Hexagonal NbPdSi from first principles

This crystal was modelled from NbPdGa (P63/mmc) by replacing Ga by Si.

We optimised the atoms and lattice with plane-wave r2SCAN in our DFT code, keeping the symmetry. For comparison we relaxed it with the hybrid HSE06 (our DFT code).

Computing times, on virtual CPUs of a shared AMD EPYC server
Method | k-points | One run
r2SCAN (our DFT code) | 10×10×7 | 32 s on 1 CPU
mBEEF (VASP) | 10×10×7 | not given
rSCAN (GPAW) | 10×10×7 | not given
HSE06 (our DFT code) | 8×8×6 | 34 s on 4 CPUs
One run is the wall time to compute the 6-atom cell from scratch, at fixed geometry with those k-points, plus any analysis of its bands, orbitals and charges, which differs between methods.

A machine-learned potential finds that this structure, once disturbed, distorts and gains at least 236 meV per atom. The plasma energy is the unscreened one, from the bands' slopes on the Fermi surface, which was sampled on a fine grid of its own, and not on the k-mesh. It is not the plasmon's energy, which is shifted by transitions between bands. Among metals that have been measured, Drude fits to optical data mostly come within 10% of such values for simple and noble metals. They are up to about 40% lower for transition metals and their compounds, and lower still for strongly correlated ones. The mean over directions is a root mean square. The product ρλ of resistivity and mean free path follows from the Fermi surface alone, which was sampled on a fine grid of its own, and not on the k-mesh. It assumes one mean free path λ for all electrons, and gives neither ρ nor λ by itself. The smaller it is, the less resistivity a thin film's or wire's surfaces add. As a guide to real films it is rough: among metals that have been measured, fits to resistivity against thickness match it for some, and are larger for most, at times tenfold. The mean over directions is a harmonic one. HSE06 tends to make a metal's bands too wide and its moments too large, so a GGA is often nearer to measurement.

Method | Formation energy (eV/atom) | Volume per atom (Å³) | Drude plasma energy (mean over directions), in eV | Resistivity times mean free path, ρλ (mean over directions), in 10⁻¹⁶ Ω m²
r2SCAN | −0.488 | 15.20 | 3.24 | 18.4
HSE06 | −0.601 | 15.06 | n/a | n/a

It has no band gap in r2SCAN, and the states at the Fermi level are mainly Nb d. It has none in HSE06 either.

A sample of this composition has been made, with a cell that fits Pnma (Valldor et al., 2006).

At 0 K, PBEsol in our DFT code finds it unstable, with imaginary vibration at the zone centre (down to 85i cm⁻¹).

Hexagonal, P63/mmc (No. 194), with a = 4.261 Å, c = 5.799 Å
Si 2d (2/3, 1/3, 1/4)
Nb 2a (0, 0, 0)
Pd 2c (1/3, 2/3, 1/4)